Relaxed structures: Mg3CdSn2O8

One point defect at a time was put into Mg3CdSn2O8: O vacancy (next to 3 Mg and 1 Sn); Cd-on-Mg antisite (4-fold site); Cd-on-Sn antisite. The perfect cell has 28 atoms. Its lattice was held, and the atoms relaxed.

Mg3CdSn2O8 (Imm2), relaxed in r2SCAN+D3(BJ)-ATM:
{"group": "Imm2", "cell": {"a": 6.123, "b": 6.305, "c": 8.749}, "sites": [["Cd", "2a", 0, 0, 0.858], ["Mg", "2b", 0, 0.5, 0.1376], ["Mg", "4c", 0.2489, 0, 0.2496], ["O", "4c", 0.2231, 0.5, 0.5104], ["O", "4c", 0.2308, 0, 0.4977], ["O", "4d", 0, 0.2328, 0.2664], ["O", "4d", 0, 0.2841, 0.729], ["Sn", "4d", 0, 0.2501, 0.4992]]}

A neutral O vacancy (next to 3 Mg and 1 Sn) in Mg3CdSn2O8 (Imm2), 28-atom cell, relaxed in r2SCAN:
27
Lattice="-6.1408 0 0 0 -6.311 0 0 0 8.7698" pbc="T T T"
Sn -3.07 -4.762 0.021
O -4.459 -0.016 0.137
O -1.681 -0.016 0.137
Mg 0 -2.869 1.07
O -3.07 -5.002 2.041
O -3.07 -1.474 1.973
Mg -4.516 -0.136 2.275
Mg -1.624 -0.136 2.275
O 0 -1.373 2.353
Cd -3.07 -3.216 3.208
Sn 0 -4.635 4.124
O -4.669 -0.046 4.361
O -1.472 -0.046 4.361
O -4.75 -3.033 4.507
O -1.391 -3.033 4.507
Sn 0 -1.504 4.473
Mg -3.07 -0.031 5.596
O 0 -4.533 6.218
Mg -4.611 -3.192 6.54
Mg -1.529 -3.192 6.54
O 0 -1.789 6.495
O -3.07 -1.713 6.734
O -3.07 -4.658 6.759
Cd 0 -6.214 7.486
Sn -3.07 -1.59 8.731
O -4.489 -3.182 8.76
O -1.652 -3.182 8.76

A neutral O vacancy (next to 3 Mg and 1 Sn) in Mg3CdSn2O8 (Imm2), 28-atom cell, relaxed in PBEsol:
27
Lattice="-6.1421 0 0 0 -6.32 0 0 0 8.7805" pbc="T T T"
Sn -3.071 -4.766 0.02
O -4.471 -0.013 0.137
O -1.671 -0.013 0.137
Mg 0 -2.878 1.079
O -3.071 -5.005 2.049
O -3.071 -1.476 1.978
Mg -4.521 -0.133 2.276
Mg -1.621 -0.133 2.276
O 0 -1.371 2.354
Cd -3.071 -3.216 3.202
Sn 0 -4.649 4.138
O -4.666 -0.045 4.363
O -1.476 -0.045 4.363
O -4.742 -3.042 4.51
O -1.401 -3.042 4.51
Sn 0 -1.509 4.476
Mg -3.071 -0.031 5.609
O 0 -4.542 6.237
O 0 -1.793 6.505
Mg -4.609 -3.198 6.553
Mg -1.533 -3.198 6.553
O -3.071 -1.719 6.737
O -3.071 -4.661 6.765
Cd 0 -6.229 7.488
Sn -3.071 -1.59 8.739
O -4.494 -3.185 8.766
O -1.648 -3.185 8.766

A neutral O vacancy (next to 3 Mg and 1 Sn) in Mg3CdSn2O8 (Imm2), 28-atom cell, relaxed in r2SCAN+D3(BJ)-ATM:
27
Lattice="-6.1226 0 0 0 -6.3046 0 0 0 8.7488" pbc="T T T"
Sn -3.061 -4.758 0.021
O -4.449 -0.016 0.137
O -1.674 -0.016 0.137
Mg 0 -2.876 1.075
O -3.061 -4.999 2.038
O -3.061 -1.472 1.97
O 0 -1.373 2.348
Mg -4.505 -0.135 2.268
Mg -1.618 -0.135 2.268
Cd -3.061 -3.214 3.198
Sn 0 -4.629 4.109
O -4.655 -0.042 4.35
O -1.468 -0.042 4.35
O -4.734 -3.029 4.496
O -1.388 -3.029 4.496
Sn 0 -1.501 4.464
Mg -3.061 -0.03 5.582
O 0 -4.528 6.202
Mg -4.598 -3.19 6.526
Mg -1.525 -3.19 6.526
O 0 -1.788 6.483
O -3.061 -4.653 6.74
O -3.061 -1.711 6.715
Cd 0 -6.205 7.466
O -4.477 -3.181 8.739
O -1.645 -3.181 8.739
Sn -3.061 -1.589 8.709

A neutral Cd-on-Mg antisite (4-fold site) in Mg3CdSn2O8 (Imm2), 28-atom cell, relaxed in r2SCAN:
28
Lattice="-6.1408 0 0 0 -6.311 0 0 0 8.7698" pbc="T T T"
O -4.442 0 0.092
O -1.699 0 0.092
Cd 0 -3.155 1.231
O -3.07 -4.934 1.985
O -3.07 -1.377 1.985
Mg -4.593 0 2.209
Mg -1.547 0 2.209
O 0 -4.95 2.41
O 0 -1.361 2.41
Cd -3.07 -3.155 3.148
Sn 0 -4.746 4.418
Sn 0 -1.565 4.418
O -4.715 0 4.406
O -1.425 0 4.406
O -4.781 -3.155 4.468
O -1.36 -3.155 4.468
Mg -3.07 0 5.59
O 0 -4.51 6.414
O 0 -1.801 6.414
Mg -4.586 -3.155 6.554
Mg -1.554 -3.155 6.554
O -3.07 -4.639 6.691
O -3.07 -1.672 6.691
Cd 0 0 7.531
O -4.425 -3.155 8.647
O -1.715 -3.155 8.647
Sn -3.07 -4.746 8.73
Sn -3.07 -1.565 8.73

A neutral Cd-on-Mg antisite (4-fold site) in Mg3CdSn2O8 (Imm2), 28-atom cell, relaxed in PBEsol:
28
Lattice="-6.1421 0 0 0 -6.32 0 0 0 8.7805" pbc="T T T"
O -4.452 0 0.091
O -1.69 0 0.091
Cd 0 -3.16 1.244
O -3.071 -4.942 1.994
O -3.071 -1.378 1.994
Mg -4.596 0 2.212
Mg -1.547 0 2.212
O 0 -4.956 2.405
O 0 -1.364 2.405
Cd -3.071 -3.16 3.139
Sn 0 -4.752 4.42
Sn 0 -1.568 4.42
O -4.711 0 4.405
O -1.431 0 4.405
O -4.772 -3.16 4.472
O -1.37 -3.16 4.472
Mg -3.071 0 5.605
O 0 -4.518 6.425
O 0 -1.802 6.425
Mg -4.585 -3.16 6.563
Mg -1.557 -3.16 6.563
O -3.071 -4.641 6.699
O -3.071 -1.679 6.699
Cd 0 0 7.531
Sn -3.071 -4.752 8.743
O -4.437 -3.16 8.663
O -1.705 -3.16 8.663
Sn -3.071 -1.568 8.743

A neutral Cd-on-Mg antisite (4-fold site) in Mg3CdSn2O8 (Imm2), 28-atom cell, relaxed in r2SCAN+D3(BJ)-ATM:
28
Lattice="-6.1226 0 0 0 -6.3046 0 0 0 8.7488" pbc="T T T"
O -4.431 0 0.093
O -1.692 0 0.093
Cd 0 -3.152 1.23
O -3.061 -4.93 1.983
O -3.061 -1.375 1.983
Mg -4.58 0 2.205
Mg -1.543 0 2.205
O 0 -4.946 2.403
O 0 -1.359 2.403
Cd -3.061 -3.152 3.138
Sn 0 -4.741 4.408
Sn 0 -1.564 4.408
O -4.699 0 4.395
O -1.423 0 4.395
O -4.766 -3.152 4.458
O -1.357 -3.152 4.458
Mg -3.061 0 5.576
O 0 -4.504 6.402
O 0 -1.8 6.402
Mg -4.572 -3.152 6.538
Mg -1.551 -3.152 6.538
O -3.061 -4.635 6.672
O -3.061 -1.67 6.672
Cd 0 0 7.51
O -4.414 -3.152 8.626
O -1.709 -3.152 8.626
Sn -3.061 -4.742 8.709
Sn -3.061 -1.563 8.709

A neutral Cd-on-Sn antisite in Mg3CdSn2O8 (Imm2), 28-atom cell, spin-polarized, relaxed in r2SCAN:
28
Lattice="-6.1408 0 0 0 -6.311 0 0 0 8.7698" pbc="T T T"
O -4.436 -0.003 0.089
O -1.705 -0.003 0.089
Mg 0 -3.15 1.185
O -3.07 -4.95 2.003
O -3.07 -1.371 2.005
O 0 -4.879 2.209
Mg -4.62 -0.003 2.2
Mg -1.521 -0.003 2.2
O 0 -1.489 2.327
Cd -3.07 -3.17 3.134
O -4.669 -0.088 4.339
O -1.472 -0.088 4.339
Cd 0 -4.733 4.37
Sn 0 -1.561 4.372
O -4.724 -3.079 4.512
O -1.417 -3.079 4.512
Mg -3.07 -0.011 5.591
O 0 -1.781 6.406
O 0 -4.46 6.503
Mg -4.584 -3.141 6.578
Mg -1.557 -3.141 6.578
O -3.07 -4.629 6.722
O -3.07 -1.684 6.734
Cd 0 -6.306 7.534
O -4.478 -3.153 8.746
O -1.663 -3.153 8.746
Sn -3.07 -4.736 8.76
Sn -3.07 -1.578 8.767

A neutral Cd-on-Sn antisite in Mg3CdSn2O8 (Imm2), 28-atom cell, spin-polarized, relaxed in PBEsol:
28
Lattice="-6.1421 0 0 0 -6.32 0 0 0 8.7805" pbc="T T T"
O -4.449 -0.001 0.089
O -1.693 -0.001 0.089
Mg 0 -3.15 1.205
O -3.071 -4.953 2.01
O -3.071 -1.375 2.011
O 0 -4.881 2.245
Mg -4.624 -0.003 2.211
Mg -1.518 -0.003 2.211
O 0 -1.481 2.329
Cd -3.071 -3.173 3.138
O -4.667 -0.081 4.342
O -1.475 -0.081 4.342
Cd 0 -4.737 4.376
Sn 0 -1.561 4.383
O -4.718 -3.084 4.509
O -1.424 -3.084 4.509
Mg -3.071 -0.011 5.605
O 0 -1.79 6.421
O 0 -4.489 6.479
Mg -4.59 -3.15 6.58
Mg -1.552 -3.15 6.58
O -3.071 -4.632 6.727
O -3.071 -1.69 6.741
Cd 0 -6.318 7.52
Sn -3.071 -4.741 8.768
O -4.488 -3.16 8.757
O -1.654 -3.16 8.757
Sn -3.071 -1.581 8.775

A neutral Cd-on-Sn antisite in Mg3CdSn2O8 (Imm2), 28-atom cell, spin-polarized, relaxed in r2SCAN+D3(BJ)-ATM:
28
Lattice="-6.1226 0 0 0 -6.3046 0 0 0 8.7488" pbc="T T T"
O -4.425 -0.003 0.089
O -1.698 -0.003 0.089
Mg 0 -3.147 1.182
O -3.061 -4.946 2.001
O -3.061 -1.369 2.003
O 0 -4.873 2.202
Mg -4.607 -0.002 2.195
Mg -1.516 -0.002 2.195
O 0 -1.487 2.318
Cd -3.061 -3.167 3.125
O -4.654 -0.087 4.329
O -1.469 -0.087 4.329
Cd 0 -4.728 4.359
Sn 0 -1.56 4.361
O -4.708 -3.076 4.501
O -1.414 -3.076 4.501
Mg -3.061 -0.01 5.577
O 0 -1.781 6.394
O 0 -4.454 6.489
Mg -4.57 -3.138 6.562
Mg -1.553 -3.138 6.562
O -3.061 -4.624 6.703
O -3.061 -1.682 6.716
Cd 0 -6.3 7.513
Sn -3.061 -4.731 8.739
O -4.467 -3.15 8.725
O -1.656 -3.15 8.725
Sn -3.061 -1.576 8.746
